Relaxed structures: Ni2Ge

In Ni2Ge, every Ni atom was replaced by Co or Pt. Each began in the structure of Ni2Ge, and the atoms and the lattice relaxed within its symmetry.

Ni2Ge (P63/mmc), relaxed in optPBE-vdW (VASP):
{"group": "P6_3/mmc", "cell": {"a": 4.044, "c": 5.12}, "sites": [["Ge", "2d", "1/3", "2/3", 0.75], ["Ni", "2a", 0, 0, 0], ["Ni", "2c", "1/3", "2/3", 0.25]]}

Ni2Ge (P63/mmc), relaxed in HSE12+SOC (our DFT code):
{"group": "P6_3/mmc", "cell": {"a": 3.95, "c": 5.046}, "sites": [["Ge", "2d", "1/3", "2/3", 0.75], ["Ni", "2a", 0, 0, 0], ["Ni", "2c", "1/3", "2/3", 0.25]]}

Co2Ge (P63/mmc), unstable to distortion according to a learned potential, relaxed in WC (Quantum ESPRESSO):
{"group": "P6_3/mmc", "cell": {"a": 3.949, "c": 4.934}, "sites": [["Co", "2a", 0, 0, 0], ["Co", "2c", "1/3", "2/3", 0.25], ["Ge", "2d", "1/3", "2/3", 0.75]]}

Co2Ge (P63/mmc), unstable to distortion according to a learned potential, relaxed in r2SCAN+rVV10 (our DFT code):
{"group": "P6_3/mmc", "cell": {"a": 3.946, "c": 4.923}, "sites": [["Co", "2a", 0, 0, 0], ["Co", "2c", "1/3", "2/3", 0.25], ["Ge", "2d", "1/3", "2/3", 0.75]]}

Co2Ge (P63/mmc), unstable to distortion according to a learned potential, relaxed in HSE06 (our DFT code):
{"group": "P6_3/mmc", "cell": {"a": 3.937, "c": 4.907}, "sites": [["Co", "2a", 0, 0, 0], ["Co", "2c", "1/3", "2/3", 0.25], ["Ge", "2d", "1/3", "2/3", 0.75]]}

Pt2Ge (P63/mmc), unstable to distortion according to a learned potential, relaxed in optPBE-vdW (VASP):
{"group": "P6_3/mmc", "cell": {"a": 4.243, "c": 6.275}, "sites": [["Ge", "2d", "1/3", "2/3", 0.75], ["Pt", "2a", 0, 0, 0], ["Pt", "2c", "1/3", "2/3", 0.25]]}

Pt2Ge (P63/mmc), unstable to distortion according to a learned potential, relaxed in WC (Quantum ESPRESSO):
{"group": "P6_3/mmc", "cell": {"a": 4.197, "c": 6.063}, "sites": [["Ge", "2d", "1/3", "2/3", 0.75], ["Pt", "2a", 0, 0, 0], ["Pt", "2c", "1/3", "2/3", 0.25]]}

Pt2Ge (P63/mmc), unstable to distortion according to a learned potential, relaxed in r2SCAN+rVV10 (our DFT code):
{"group": "P6_3/mmc", "cell": {"a": 4.169, "c": 6.166}, "sites": [["Ge", "2d", "1/3", "2/3", 0.75], ["Pt", "2a", 0, 0, 0], ["Pt", "2c", "1/3", "2/3", 0.25]]}

Pt2Ge (P63/mmc), unstable to distortion according to a learned potential, relaxed in HSE06 (our DFT code):
{"group": "P6_3/mmc", "cell": {"a": 4.17, "c": 6.163}, "sites": [["Ge", "2d", "1/3", "2/3", 0.75], ["Pt", "2a", 0, 0, 0], ["Pt", "2c", "1/3", "2/3", 0.25]]}

Pt2Ge (P63/mmc), unstable to distortion according to a learned potential, relaxed in HSE12+SOC (our DFT code):
{"group": "P6_3/mmc", "cell": {"a": 4.163, "c": 6.148}, "sites": [["Ge", "2d", "1/3", "2/3", 0.75], ["Pt", "2a", 0, 0, 0], ["Pt", "2c", "1/3", "2/3", 0.25]]}

Pt2Ge (P63/mmc), held on the lattice of Ni2Ge, relaxed in WC (Quantum ESPRESSO):
{"group": "P6_3/mmc", "cell": {"a": 3.978, "c": 5.019}, "sites": [["Ge", "2d", "1/3", "2/3", 0.75], ["Pt", "2a", 0, 0, 0], ["Pt", "2c", "1/3", "2/3", 0.25]]}

Pt2Ge (P63/mmc), held on the lattice of Ni2Ge, relaxed in r2SCAN+rVV10 (our DFT code):
{"group": "P6_3/mmc", "cell": {"a": 3.969, "c": 5.01}, "sites": [["Ge", "2d", "1/3", "2/3", 0.75], ["Pt", "2a", 0, 0, 0], ["Pt", "2c", "1/3", "2/3", 0.25]]}

Pt2Ge (P63/mmc), held on the lattice of Ni2Ge, relaxed in HSE06 (our DFT code):
{"group": "P6_3/mmc", "cell": {"a": 3.964, "c": 5.055}, "sites": [["Ge", "2d", "1/3", "2/3", 0.75], ["Pt", "2a", 0, 0, 0], ["Pt", "2c", "1/3", "2/3", 0.25]]}
